Relaxed structures: Pb3ZrTi2O9

In Pb3ZrTi2O9, every Zr atom was replaced by Sn or Hf. Each began in the structure of Pb3ZrTi2O9, and the atoms and the lattice relaxed within its symmetry.

Pb3ZrTi2O9 (Cmmm), unstable to distortion according to a learned potential, relaxed in revPBE (SIESTA):
{"group": "Cmmm", "cell": {"a": 5.752, "b": 17.249, "c": 4.092}, "sites": [["O", "2b", 0, 0.5, 0], ["O", "4f", 0.25, 0.25, 0.5], ["O", "4i", 0, 0.1714, 0], ["O", "8q", 0.2371, 0.0863, 0.5], ["Pb", "2a", 0, 0, 0], ["Pb", "4i", 0, 0.3222, 0], ["Ti", "4j", 0, 0.1657, 0.5], ["Zr", "2c", 0, 0.5, 0.5]]}

Pb3SnTi2O9 (Cmmm), unstable to distortion according to a learned potential, relaxed in r2SCAN (our DFT code):
{"group": "Cmmm", "cell": {"a": 5.636, "b": 16.895, "c": 3.992}, "sites": [["O", "2b", 0, 0.5, 0], ["O", "4f", 0.25, 0.25, 0.5], ["O", "4i", 0, 0.1719, 0], ["O", "8q", 0.2401, 0.0854, 0.5], ["Pb", "2a", 0, 0, 0], ["Pb", "4i", 0, 0.3239, 0], ["Sn", "2c", 0, 0.5, 0.5], ["Ti", "4j", 0, 0.1656, 0.5]]}

Pb3SnTi2O9 (Cmmm), unstable to distortion according to a learned potential, relaxed in revPBE (SIESTA):
{"group": "Cmmm", "cell": {"a": 5.732, "b": 17.19, "c": 4.078}, "sites": [["O", "2b", 0, 0.5, 0], ["O", "4f", 0.25, 0.25, 0.5], ["O", "4i", 0, 0.1718, 0], ["O", "8q", 0.2386, 0.0863, 0.5], ["Pb", "2a", 0, 0, 0], ["Pb", "4i", 0, 0.325, 0], ["Sn", "2c", 0, 0.5, 0.5], ["Ti", "4j", 0, 0.1667, 0.5]]}

Pb3HfTi2O9 (Cmmm), unstable to distortion according to a learned potential, relaxed in r2SCAN (our DFT code):
{"group": "Cmmm", "cell": {"a": 5.661, "b": 16.968, "c": 4.023}, "sites": [["Hf", "2c", 0, 0.5, 0.5], ["O", "2b", 0, 0.5, 0], ["O", "4f", 0.25, 0.25, 0.5], ["O", "4i", 0, 0.1725, 0], ["O", "8q", 0.2372, 0.0859, 0.5], ["Pb", "2a", 0, 0, 0], ["Pb", "4i", 0, 0.3213, 0], ["Ti", "4j", 0, 0.1655, 0.5]]}

Pb3HfTi2O9 (Cmmm), unstable to distortion according to a learned potential, relaxed in PBEsol (our DFT code):
{"group": "Cmmm", "cell": {"a": 5.636, "b": 16.902, "c": 4.01}, "sites": [["Hf", "2c", 0, 0.5, 0.5], ["O", "2b", 0, 0.5, 0], ["O", "4f", 0.25, 0.25, 0.5], ["O", "4i", 0, 0.1724, 0], ["O", "8q", 0.2376, 0.0861, 0.5], ["Pb", "2a", 0, 0, 0], ["Pb", "4i", 0, 0.3221, 0], ["Ti", "4j", 0, 0.166, 0.5]]}

Pb3HfTi2O9 (Cmmm), unstable to distortion according to a learned potential, relaxed in revPBE (SIESTA):
{"group": "Cmmm", "cell": {"a": 5.737, "b": 17.205, "c": 4.082}, "sites": [["Hf", "2c", 0, 0.5, 0.5], ["O", "2b", 0, 0.5, 0], ["O", "4f", 0.25, 0.25, 0.5], ["O", "4i", 0, 0.1708, 0], ["O", "8q", 0.2387, 0.0859, 0.5], ["Pb", "2a", 0, 0, 0], ["Pb", "4i", 0, 0.323, 0], ["Ti", "4j", 0, 0.1655, 0.5]]}
